Relaxed structures: PtPd

Films of PtPd with (11-20) faces were cut to different thicknesses. Each has the bulk's composition, and bare surfaces. Indices refer to the conventional cell of the ordered crystal (R-3m). On the cubic axes of the simpler crystal in which Pd and Pt aren't told apart, (11-20) is of the type {110}. The in-plane lattice was held at the bulk's, and all atoms relaxed.

The (11-20) surface of PtPd (R-3m), 5.5 Å film, relaxed in PBEsol (VASP):
8
Lattice="4.7796 -0.0021 0 -1.5766 4.4889 0 0 0 17.1187" pbc="T T F"
Pd -0.788 2.244 6.489
Pt 2.39 -0.001 6.722
Pt 1.602 2.243 7.642
Pd 0 0 7.868
Pd -0.788 2.244 9.251
Pt 2.39 -0.001 9.476
Pt 1.602 2.243 10.396
Pd 0 0 10.629

The (11-20) surface of PtPd (R-3m), 6.9 Å film, relaxed in PBEsol (VASP):
10
Lattice="4.7796 -0.0021 0 -1.5766 4.4889 0 0 0 18.4917" pbc="T T F"
Pd -0.788 2.244 6.544
Pt 2.39 -0.001 6.673
Pd 0 0 7.813
Pt 1.602 2.243 7.799
Pt 2.39 -0.001 9.246
Pd -0.788 2.244 9.246
Pd 0 0 10.678
Pt 1.602 2.243 10.692
Pt 2.39 -0.001 11.819
Pd -0.788 2.244 11.947

The (11-20) surface of PtPd (R-3m), 8.2 Å film, relaxed in PBEsol (VASP):
12
Lattice="4.7796 -0.0021 0 -1.5766 4.4889 0 0 0 19.8646" pbc="T T F"
Pd -0.788 2.244 6.518
Pt 2.39 -0.001 6.659
Pd 0 0 7.809
Pt 1.602 2.243 7.819
Pd -0.788 2.244 9.242
Pt 2.39 -0.001 9.284
Pd 0 0 10.623
Pt 1.602 2.243 10.581
Pt 2.39 -0.001 12.045
Pd -0.788 2.244 12.055
Pt 1.602 2.243 13.205
Pd 0 0 13.346

The (11-20) surface of PtPd (R-3m), 9.6 Å film, relaxed in PBEsol (VASP):
14
Lattice="4.7796 -0.0021 0 -1.5766 4.4889 0 0 0 21.2375" pbc="T T F"
Pd -0.788 2.244 6.516
Pt 2.39 -0.001 6.672
Pd 0 0 7.81
Pt 1.602 2.243 7.807
Pd -0.788 2.244 9.238
Pt 2.39 -0.001 9.292
Pd 0 0 10.619
Pt 1.602 2.243 10.619
Pt 2.39 -0.001 11.946
Pd -0.788 2.244 12
Pd 0 0 13.427
Pt 1.602 2.243 13.431
Pt 2.39 -0.001 14.566
Pd -0.788 2.244 14.721
